Relaxed structures: GeC

Films of GeC with (10-10) faces were cut to different thicknesses. Hydrogen caps every broken bond. The in-plane lattice was held at the bulk's, and all atoms relaxed.

The (10-10) surface of GeC (P63mc), 5.6 Å film, hydrogen-capped, relaxed in PBEsol (GPAW):
12
Lattice="3.2284 0 0 0 5.3113 0 0 0 19.6682" pbc="T T F"
H 1.614 3.144 6.497
H 1.614 0.312 6.965
C 1.614 0.678 8.007
Ge 1.614 2.652 7.984
C 0 3.323 8.902
Ge 0 5.308 8.903
C 0 0.668 10.766
Ge 0 2.653 10.765
C 1.614 3.334 11.661
Ge 1.614 5.308 11.684
H 1.614 2.967 12.703
H 1.614 0.488 13.171

The (10-10) surface of GeC (P63mc), 8.4 Å film, hydrogen-capped, relaxed in PBEsol (GPAW):
16
Lattice="3.2284 0 0 0 5.3113 0 0 0 22.4656" pbc="T T F"
H 1.614 3.143 6.497
H 1.614 0.311 6.964
C 1.614 0.677 8.006
Ge 1.614 2.651 7.984
C 0 3.324 8.9
Ge 0 5.308 8.903
C 0 0.666 10.766
Ge 0 2.657 10.767
Ge 1.614 0.002 11.699
C 1.614 3.321 11.7
C 1.614 0.669 13.565
Ge 1.614 2.653 13.562
C 0 3.333 14.46
Ge 0 5.306 14.481
H 0 2.967 15.502
H 0 0.487 15.969

The (10-10) surface of GeC (P63mc), 11.2 Å film, hydrogen-capped, relaxed in PBEsol (GPAW):
20
Lattice="3.2284 0 0 0 5.3113 0 0 0 25.263" pbc="T T F"
H 1.614 3.142 6.497
H 1.614 0.311 6.963
C 1.614 0.676 8.005
Ge 1.614 2.65 7.984
C 0 3.324 8.9
Ge 0 5.308 8.903
C 0 0.665 10.765
Ge 0 2.656 10.767
Ge 1.614 0.002 11.699
C 1.614 3.323 11.698
C 1.614 0.667 13.565
Ge 1.614 2.658 13.564
Ge 0 0.001 14.496
C 0 3.321 14.498
C 0 0.668 16.363
Ge 0 2.652 16.36
C 1.614 3.332 17.258
Ge 1.614 5.305 17.279
H 1.614 2.966 18.3
H 1.614 0.487 18.766

The (10-10) surface of GeC (P63mc), 14.0 Å film, hydrogen-capped, relaxed in PBEsol (GPAW):
24
Lattice="3.2284 0 0 0 5.3113 0 0 0 28.0604" pbc="T T F"
H 1.614 3.142 6.497
H 1.614 0.311 6.962
C 1.614 0.676 8.004
Ge 1.614 2.649 7.984
C 0 3.323 8.9
Ge 0 5.307 8.902
C 0 0.664 10.764
Ge 0 2.656 10.766
Ge 1.614 0.002 11.699
C 1.614 3.322 11.698
C 1.614 0.667 13.564
Ge 1.614 2.657 13.563
Ge 0 0.001 14.497
C 0 3.322 14.496
C 0 0.667 16.363
Ge 0 2.658 16.362
Ge 1.614 0 17.294
C 1.614 3.32 17.296
C 1.614 0.667 19.161
Ge 1.614 2.652 19.158
C 0 3.331 20.056
Ge 0 5.305 20.077
H 0 2.966 21.098
H 0 0.487 21.564
